Relaxed structures: ZnSb2Te

One point defect at a time was put into ZnSb2Te: Zn-on-Te antisite; H interstitial. The perfect cell has 28 atoms. Its lattice was held, and the atoms relaxed.

ZnSb2Te (R3m), relaxed in r2SCAN+D3(BJ):
{"group": "R3m", "cell": {"a": 4.239, "c": 23.937}, "sites": [["Sb", "3a", 0, 0, 0.1132], ["Sb", "3a", 0, 0, 0.8437], ["Te", "3a", 0, 0, 0.6303], ["Zn", "3a", 0, 0, 0.0005]]}

ZnSb2Te (R3m), relaxed in rVV10:
{"group": "R3m", "cell": {"a": 4.331, "c": 24.173}, "sites": [["Sb", "3a", 0, 0, 0.114], ["Sb", "3a", 0, 0, 0.8447], ["Te", "3a", 0, 0, 0.6289], ["Zn", "3a", 0, 0, 0.0002]]}

A neutral Zn-on-Te antisite in ZnSb2Te (R3m), 28-atom cell, relaxed in r2SCAN+D3(BJ):
{"group": "R3", "cell": {"a": 11.216, "c": 23.937}, "sites": [["Sb", "3a", 0, 0, 0.1768], ["Sb", "3a", 0, 0, 0.4424], ["Sb", "9b", 0.0447, 0.8072, 0.1135], ["Sb", "9b", 0.0489, 0.8115, 0.8439], ["Sb", "9b", 0.1339, 0.4296, 0.1706], ["Sb", "9b", 0.1653, 0.4547, 0.4408], ["Te", "9b", 0.0505, 0.8086, 0.3261], ["Te", "9b", 0.142, 0.4221, 0.6597], ["Zn", "3a", 0, 0, 0.2895], ["Zn", "3a", 0, 0, 0.5949], ["Zn", "9b", 0.0516, 0.8132, 0.9568], ["Zn", "9b", 0.1408, 0.4244, 0.2826]]}

A neutral Zn-on-Te antisite in ZnSb2Te (R3m), 28-atom cell, relaxed in rVV10:
{"group": "R3", "cell": {"a": 11.459, "c": 24.173}, "sites": [["Sb", "3a", 0, 0, 0.7031], ["Sb", "3a", 0, 0, 0.9687], ["Sb", "9b", 0.0388, 0.2355, 0.6391], ["Sb", "9b", 0.0448, 0.2239, 0.3702], ["Sb", "9b", 0.1429, 0.7141, 0.9692], ["Sb", "9b", 0.1433, 0.7149, 0.6993], ["Te", "9b", 0.051, 0.2399, 0.1493], ["Te", "9b", 0.141, 0.7129, 0.4826], ["Zn", "3a", 0, 0, 0.5192], ["Zn", "3a", 0, 0, 0.8551], ["Zn", "9b", 0.0496, 0.2438, 0.5244], ["Zn", "9b", 0.1456, 0.7169, 0.8554]]}

A neutral H interstitial in ZnSb2Te (R3m), 28-atom cell, relaxed in r2SCAN+D3(BJ):
{"group": "R3", "cell": {"a": 11.216, "c": 23.937}, "sites": [["H", "3a", 0, 0, 0.7061], ["Sb", "3a", 0, 0, 0.1773], ["Sb", "3a", 0, 0, 0.443], ["Sb", "9b", 0.0422, 0.8085, 0.1123], ["Sb", "9b", 0.0471, 0.8081, 0.845], ["Sb", "9b", 0.1381, 0.4256, 0.1704], ["Sb", "9b", 0.1543, 0.4437, 0.4454], ["Te", "3a", 0, 0, 0.6344], ["Te", "9b", 0.0488, 0.8093, 0.3268], ["Te", "9b", 0.1406, 0.427, 0.6598], ["Zn", "3a", 0, 0, 0.2901], ["Zn", "9b", 0.0465, 0.8092, 0.9568], ["Zn", "9b", 0.1296, 0.4112, 0.2814]]}

A neutral H interstitial in ZnSb2Te (R3m), 28-atom cell, relaxed in rVV10:
{"group": "R3", "cell": {"a": 11.459, "c": 24.173}, "sites": [["H", "3a", 0, 0, 0.4324], ["Sb", "3a", 0, 0, 0.6964], ["Sb", "3a", 0, 0, 0.9623], ["Sb", "9b", 0.0442, 0.2263, 0.3611], ["Sb", "9b", 0.0461, 0.2414, 0.6351], ["Sb", "9b", 0.1412, 0.7133, 0.9616], ["Sb", "9b", 0.1422, 0.7093, 0.6944], ["Te", "3a", 0, 0, 0.504], ["Te", "9b", 0.0466, 0.2386, 0.1438], ["Te", "9b", 0.1424, 0.7148, 0.4768], ["Zn", "3a", 0, 0, 0.8482], ["Zn", "9b", 0.0518, 0.2575, 0.5229], ["Zn", "9b", 0.1424, 0.7129, 0.8487]]}
